Relaxed structures: In4AlP4As

Biaxial strain was applied to In4AlP4As in the (11-20) plane. Positive strain is tensile. Indices refer to the conventional cell of the ordered crystal (R3m). The atoms and the rest of the lattice relaxed, so that the only stress is the imposed one.

In4AlP4As (R3m), relaxed in HSE06 (VASP):
{"group": "R3m", "cell": {"a": 4.137, "c": 50.765}, "sites": [["Al", "3a", 0, 0, 0.0002], ["As", "3a", 0, 0, 0.8496], ["In", "3a", 0, 0, 0.2023], ["In", "3a", 0, 0, 0.3971], ["In", "3a", 0, 0, 0.603], ["In", "3a", 0, 0, 0.7978], ["P", "3a", 0, 0, 0.0467], ["P", "3a", 0, 0, 0.2524], ["P", "3a", 0, 0, 0.4473], ["P", "3a", 0, 0, 0.6536]]}

In4AlP4As (R3m), relaxed in PBEsol (VASP):
{"group": "R3m", "cell": {"a": 4.126, "c": 50.617}, "sites": [["Al", "3a", 0, 0, 0], ["As", "3a", 0, 0, 0.8495], ["In", "3a", 0, 0, 0.2024], ["In", "3a", 0, 0, 0.3971], ["In", "3a", 0, 0, 0.6031], ["In", "3a", 0, 0, 0.7977], ["P", "3a", 0, 0, 0.0467], ["P", "3a", 0, 0, 0.2525], ["P", "3a", 0, 0, 0.4473], ["P", "3a", 0, 0, 0.6537]]}

In4AlP4As (R3m), -2% biaxial strain in the (11-20) plane, relaxed in HSE06 (VASP):
{"group": "Cm", "cell": {"a": 7.022, "b": 4.197, "c": 16.747, "beta": 98.03}, "sites": [["Al", "2a", 0.4992, 0.5, 0.9998], ["As", "2a", 0.3473, 0.5, 0.5492], ["In", "2a", 0.1044, 0.5, 0.8086], ["In", "2a", 0.2044, 0, 0.6064], ["In", "2a", 0.3009, 0.5, 0.3927], ["In", "2a", 0.4004, 0, 0.1907], ["P", "2a", 0.046, 0, 0.1405], ["P", "2a", 0.151, 0.5, 0.9616], ["P", "2a", 0.25, 0, 0.758], ["P", "2a", 0.4465, 0, 0.3426]]}

In4AlP4As (R3m), -2% biaxial strain in the (11-20) plane, relaxed in PBEsol (VASP):
{"group": "Cm", "cell": {"a": 7.004, "b": 4.19, "c": 16.699, "beta": 98.04}, "sites": [["Al", "2a", 0.4992, 0.5, 0.9993], ["As", "2a", 0.3469, 0.5, 0.549], ["In", "2a", 0.1043, 0.5, 0.8088], ["In", "2a", 0.2044, 0, 0.6067], ["In", "2a", 0.3013, 0.5, 0.3925], ["In", "2a", 0.4008, 0, 0.1906], ["P", "2a", 0.0461, 0, 0.1405], ["P", "2a", 0.1508, 0.5, 0.9619], ["P", "2a", 0.2496, 0, 0.7583], ["P", "2a", 0.4467, 0, 0.3425]]}

In4AlP4As (R3m), -2% biaxial strain in the (11-20) plane, relaxed in r2SCAN (VASP):
{"group": "Cm", "cell": {"a": 7.027, "b": 4.2, "c": 16.767, "beta": 98.03}, "sites": [["Al", "2a", 0.4992, 0.5, 0.9998], ["As", "2a", 0.3471, 0.5, 0.5491], ["In", "2a", 0.1042, 0.5, 0.8087], ["In", "2a", 0.2042, 0, 0.6065], ["In", "2a", 0.3011, 0.5, 0.3927], ["In", "2a", 0.4007, 0, 0.1907], ["P", "2a", 0.0462, 0, 0.1403], ["P", "2a", 0.151, 0.5, 0.9618], ["P", "2a", 0.2497, 0, 0.758], ["P", "2a", 0.4467, 0, 0.3425]]}

In4AlP4As (R3m), -1% biaxial strain in the (11-20) plane, relaxed in HSE06 (VASP):
{"group": "Cm", "cell": {"a": 7.094, "b": 4.166, "c": 16.918, "beta": 98.03}, "sites": [["Al", "2a", 0.4997, 0.5, 0.0002], ["As", "2a", 0.3486, 0.5, 0.5489], ["In", "2a", 0.1037, 0.5, 0.8088], ["In", "2a", 0.2034, 0, 0.6066], ["In", "2a", 0.2991, 0.5, 0.3931], ["In", "2a", 0.3986, 0, 0.191], ["P", "2a", 0.0462, 0, 0.1402], ["P", "2a", 0.1525, 0.5, 0.9611], ["P", "2a", 0.2514, 0, 0.7576], ["P", "2a", 0.4468, 0, 0.3423]]}

In4AlP4As (R3m), -1% biaxial strain in the (11-20) plane, relaxed in PBEsol (VASP):
{"group": "Cm", "cell": {"a": 7.076, "b": 4.157, "c": 16.869, "beta": 98.04}, "sites": [["Al", "2a", 0.4997, 0.5, 0.9997], ["As", "2a", 0.3485, 0.5, 0.5488], ["In", "2a", 0.1038, 0.5, 0.809], ["In", "2a", 0.2035, 0, 0.6069], ["In", "2a", 0.2991, 0.5, 0.3929], ["In", "2a", 0.3987, 0, 0.191], ["P", "2a", 0.0463, 0, 0.1402], ["P", "2a", 0.1524, 0.5, 0.9614], ["P", "2a", 0.2513, 0, 0.7579], ["P", "2a", 0.4468, 0, 0.3422]]}

In4AlP4As (R3m), -1% biaxial strain in the (11-20) plane, relaxed in r2SCAN (VASP):
{"group": "Cm", "cell": {"a": 7.098, "b": 4.168, "c": 16.938, "beta": 98.03}, "sites": [["Al", "2a", 0.4997, 0.5, 0.0001], ["As", "2a", 0.3484, 0.5, 0.5488], ["In", "2a", 0.1036, 0.5, 0.809], ["In", "2a", 0.2033, 0, 0.6067], ["In", "2a", 0.2993, 0.5, 0.3931], ["In", "2a", 0.3988, 0, 0.191], ["P", "2a", 0.0463, 0, 0.14], ["P", "2a", 0.1525, 0.5, 0.9613], ["P", "2a", 0.2512, 0, 0.7577], ["P", "2a", 0.4469, 0, 0.3422]]}

In4AlP4As (R3m), +1% biaxial strain in the (11-20) plane, relaxed in HSE06 (VASP):
{"group": "Cm", "cell": {"a": 7.237, "b": 4.111, "c": 17.26, "beta": 98.03}, "sites": [["Al", "2a", 0.0006, 0, 0.0009], ["As", "2a", 0.3505, 0.5, 0.5486], ["In", "2a", 0.1023, 0.5, 0.8092], ["In", "2a", 0.2013, 0, 0.607], ["In", "2a", 0.2966, 0.5, 0.3937], ["In", "2a", 0.396, 0, 0.1916], ["P", "2a", 0.0472, 0, 0.1398], ["P", "2a", 0.1544, 0.5, 0.9604], ["P", "2a", 0.2533, 0, 0.757], ["P", "2a", 0.4478, 0, 0.3418]]}

In4AlP4As (R3m), +1% biaxial strain in the (11-20) plane, relaxed in PBEsol (VASP):
{"group": "Cm", "cell": {"a": 7.219, "b": 4.098, "c": 17.21, "beta": 98.04}, "sites": [["Al", "2a", 0.4996, 0.5, 0.9995], ["As", "2a", 0.1495, 0, 0.4516], ["In", "2a", 0.1042, 0.5, 0.8084], ["In", "2a", 0.2036, 0, 0.6065], ["In", "2a", 0.2986, 0.5, 0.3926], ["In", "2a", 0.3975, 0, 0.1906], ["P", "2a", 0.0523, 0.5, 0.6583], ["P", "2a", 0.2464, 0.5, 0.2428], ["P", "2a", 0.3454, 0, 0.0394], ["P", "2a", 0.4529, 0.5, 0.8602]]}

In4AlP4As (R3m), +1% biaxial strain in the (11-20) plane, relaxed in r2SCAN (VASP):
{"group": "Cm", "cell": {"a": 7.242, "b": 4.113, "c": 17.28, "beta": 98.03}, "sites": [["Al", "2a", 0.0006, 0, 0.0009], ["As", "2a", 0.3506, 0.5, 0.5485], ["In", "2a", 0.1024, 0.5, 0.8093], ["In", "2a", 0.2015, 0, 0.6072], ["In", "2a", 0.2966, 0.5, 0.3937], ["In", "2a", 0.3958, 0, 0.1916], ["P", "2a", 0.0469, 0, 0.1395], ["P", "2a", 0.1545, 0.5, 0.9606], ["P", "2a", 0.2534, 0, 0.7571], ["P", "2a", 0.4477, 0, 0.3417]]}

In4AlP4As (R3m), +2% biaxial strain in the (11-20) plane, relaxed in HSE06 (VASP):
{"group": "Cm", "cell": {"a": 7.308, "b": 4.087, "c": 17.431, "beta": 98.03}, "sites": [["Al", "2a", 0.4989, 0.5, 0.9988], ["As", "2a", 0.1488, 0, 0.4516], ["In", "2a", 0.105, 0.5, 0.8082], ["In", "2a", 0.2044, 0, 0.6061], ["In", "2a", 0.2996, 0.5, 0.3928], ["In", "2a", 0.3983, 0, 0.1907], ["P", "2a", 0.0518, 0.5, 0.6584], ["P", "2a", 0.2459, 0.5, 0.2432], ["P", "2a", 0.345, 0, 0.0399], ["P", "2a", 0.4523, 0.5, 0.8604]]}

In4AlP4As (R3m), +2% biaxial strain in the (11-20) plane, relaxed in PBEsol (VASP):
{"group": "Cm", "cell": {"a": 7.29, "b": 4.073, "c": 17.38, "beta": 98.04}, "sites": [["Al", "2a", 0.4993, 0.5, 0.9991], ["As", "2a", 0.1487, 0, 0.4517], ["In", "2a", 0.1053, 0.5, 0.8081], ["In", "2a", 0.2048, 0, 0.6063], ["In", "2a", 0.2995, 0.5, 0.3924], ["In", "2a", 0.3981, 0, 0.1905], ["P", "2a", 0.0519, 0.5, 0.6586], ["P", "2a", 0.2455, 0.5, 0.2431], ["P", "2a", 0.3446, 0, 0.0398], ["P", "2a", 0.4524, 0.5, 0.8604]]}

In4AlP4As (R3m), +2% biaxial strain in the (11-20) plane, relaxed in r2SCAN (VASP):
{"group": "Cm", "cell": {"a": 7.313, "b": 4.088, "c": 17.451, "beta": 98.03}, "sites": [["Al", "2a", 0.0011, 0, 0.0012], ["As", "2a", 0.3514, 0.5, 0.5484], ["In", "2a", 0.1018, 0.5, 0.8095], ["In", "2a", 0.2006, 0, 0.6074], ["In", "2a", 0.2955, 0.5, 0.3939], ["In", "2a", 0.3948, 0, 0.1918], ["P", "2a", 0.0474, 0, 0.1393], ["P", "2a", 0.1552, 0.5, 0.9603], ["P", "2a", 0.2542, 0, 0.7568], ["P", "2a", 0.4481, 0, 0.3415]]}

In4AlP4As (R3m), +2% biaxial strain in the (11-20) plane, other dimensions held, relaxed in HSE06 (VASP):
{"group": "Cm", "cell": {"a": 7.308, "b": 4.137, "c": 17.431, "beta": 98.03}, "sites": [["Al", "2a", 0.4991, 0.5, 0.9988], ["As", "2a", 0.1495, 0, 0.4513], ["In", "2a", 0.104, 0.5, 0.8084], ["In", "2a", 0.2035, 0, 0.6063], ["In", "2a", 0.299, 0.5, 0.3931], ["In", "2a", 0.3979, 0, 0.1909], ["P", "2a", 0.0522, 0.5, 0.6582], ["P", "2a", 0.2466, 0.5, 0.2431], ["P", "2a", 0.3456, 0, 0.0398], ["P", "2a", 0.4526, 0.5, 0.8601]]}

In4AlP4As (R3m), +2% biaxial strain in the (11-20) plane, other dimensions held, relaxed in PBEsol (VASP):
{"group": "Cm", "cell": {"a": 7.29, "b": 4.126, "c": 17.38, "beta": 98.04}, "sites": [["Al", "2a", 0.0006, 0, 0.0008], ["As", "2a", 0.3506, 0.5, 0.5485], ["In", "2a", 0.1023, 0.5, 0.8092], ["In", "2a", 0.2012, 0, 0.6072], ["In", "2a", 0.2963, 0.5, 0.3935], ["In", "2a", 0.3958, 0, 0.1917], ["P", "2a", 0.0473, 0, 0.1399], ["P", "2a", 0.1545, 0.5, 0.9603], ["P", "2a", 0.2536, 0, 0.7571], ["P", "2a", 0.4478, 0, 0.3417]]}

In4AlP4As (R3m), +2% biaxial strain in the (11-20) plane, other dimensions held, relaxed in r2SCAN (VASP):
{"group": "Cm", "cell": {"a": 7.313, "b": 4.14, "c": 17.451, "beta": 98.03}, "sites": [["Al", "2a", 0.0009, 0, 0.0012], ["As", "2a", 0.3507, 0.5, 0.5486], ["In", "2a", 0.1022, 0.5, 0.8092], ["In", "2a", 0.2012, 0, 0.6071], ["In", "2a", 0.2965, 0.5, 0.3937], ["In", "2a", 0.3957, 0, 0.1916], ["P", "2a", 0.0471, 0, 0.1396], ["P", "2a", 0.1545, 0.5, 0.9604], ["P", "2a", 0.2534, 0, 0.757], ["P", "2a", 0.4478, 0, 0.3417]]}
